Relaxed structures: WMo3Se8

The amount of P in WMo3Se8 was varied, by putting it in place of one Se atom (site 3 of 4) in cells of 48 and 12 atoms. In each cell the atoms and the lattice relaxed.

P substituting for Se (site 3 of 4) in WMo3Se8 (P-6m2), 3.12% P, relaxed in r2SCAN+D3(BJ):
{"group": "P3m1", "cell": {"a": 6.607, "c": 25.841}, "sites": [["Mo", "1a", 0, 0, 0.2464], ["Mo", "1a", 0, 0, 0.7492], ["Mo", "1b", "1/3", "2/3", 0.4978], ["Mo", "3d", 0, 0.5, 0.7491], ["Mo", "3d", 0.3333, "1/6", 0.4978], ["Mo", "3d", 0.5002, 0.0004, 0.2461], ["P", "1a", 0, 0, 0.0591], ["Se", "1a", 0, 0, 0.4338], ["Se", "1a", 0, 0, 0.5618], ["Se", "1a", 0, 0, 0.9352], ["Se", "1b", "1/3", "2/3", 0.1824], ["Se", "1b", "1/3", "2/3", 0.3101], ["Se", "1b", "1/3", "2/3", 0.6851], ["Se", "1b", "1/3", "2/3", 0.8132], ["Se", "3d", 0, 0.5, 0.4338], ["Se", "3d", 0.0017, 0.5008, 0.9371], ["Se", "3d", 0.3315, 0.1658, 0.1822], ["Se", "3d", 0.3333, 0.1666, 0.6851], ["Se", "3d", 0.3335, 0.1668, 0.8132], ["Se", "3d", 0.3338, 0.1669, 0.3103], ["Se", "3d", 0.5, 0, 0.5619], ["Se", "3d", 0.5006, 0.0011, 0.0648], ["W", "1b", "1/3", "2/3", 0.0012], ["W", "3d", 0.3278, 0.1639, 0.0012]]}

P substituting for Se (site 3 of 4) in WMo3Se8 (P-6m2), 3.12% P, relaxed in rVV10:
{"group": "P3m1", "cell": {"a": 6.716, "c": 26.097}, "sites": [["Mo", "1a", 0, 0, 0.2469], ["Mo", "1a", 0, 0, 0.749], ["Mo", "1b", "1/3", "2/3", 0.4979], ["Mo", "3d", 0.0001, 0.5, 0.7489], ["Mo", "3d", 0.3333, 0.1667, 0.4979], ["Mo", "3d", 0.5002, 0.0004, 0.2465], ["P", "1a", 0, 0, 0.0589], ["Se", "1a", 0, 0, 0.4333], ["Se", "1a", 0, 0, 0.5625], ["Se", "1a", 0, 0, 0.9341], ["Se", "1b", "1/3", "2/3", 0.1823], ["Se", "1b", "1/3", "2/3", 0.3111], ["Se", "1b", "1/3", "2/3", 0.6844], ["Se", "1b", "1/3", "2/3", 0.8136], ["Se", "3d", 0, 0.5, 0.4333], ["Se", "3d", 0.0015, 0.5008, 0.9361], ["Se", "3d", 0.3315, 0.1657, 0.1821], ["Se", "3d", 0.3333, 0.1666, 0.6844], ["Se", "3d", 0.3335, 0.1668, 0.8136], ["Se", "3d", 0.3338, 0.1669, 0.3113], ["Se", "3d", 0.5, 0, 0.5625], ["Se", "3d", 0.5006, 0.0011, 0.065], ["W", "1b", "1/3", "2/3", 0.0009], ["W", "3d", 0.3273, 0.1637, 0.0009]]}

P substituting for Se (site 3 of 4) in WMo3Se8 (P-6m2), 12.5% P, spin-polarized, relaxed in r2SCAN+D3(BJ):
12
Lattice="3.3008 0 0 -1.6504 2.8586 0 0 0 25.639" pbc="T T T"
W 0 0 0.145
P 0 1.906 1.604
Se 0 0 4.592
Mo 0 1.906 6.249
Se 0 0 7.904
Se 0 1.906 11.089
Mo 0 0 12.745
Se 0 1.906 14.4
Se 0 0 17.584
Mo 0 1.906 19.238
Se 0 0 20.895
Se 0 1.906 24.072

P substituting for Se (site 3 of 4) in WMo3Se8 (P-6m2), 12.5% P, spin-polarized, relaxed in rVV10:
12
Lattice="3.3547 0 0 -1.6774 2.9053 0 0 0 25.8963" pbc="T T T"
W 0 0 0.136
P 0 1.937 1.616
Se 0 0 4.637
Mo 0 1.937 6.326
Se 0 0 8.012
Se 0 1.937 11.19
Mo 0 0 12.877
Se 0 1.937 14.564
Se 0 0 17.742
Mo 0 1.937 19.427
Se 0 0 21.116
Se 0 1.937 24.283

P substituting for Se (site 3 of 4) in WMo3Se8 (P-6m2), 12.5% P, spin-polarized, relaxed in r2SCAN+D3(BJ)-ATM:
12
Lattice="3.3064 0 0 -1.6532 2.8635 0 0 0 25.896" pbc="T T T"
W 0 0 0.153
P 0 1.909 1.611
Se 0 0 4.649
Mo 0 1.909 6.305
Se 0 0 7.96
Se 0 1.909 11.215
Mo 0 0 12.87
Se 0 1.909 14.525
Se 0 0 17.778
Mo 0 1.909 19.433
Se 0 0 21.089
Se 0 1.909 24.337
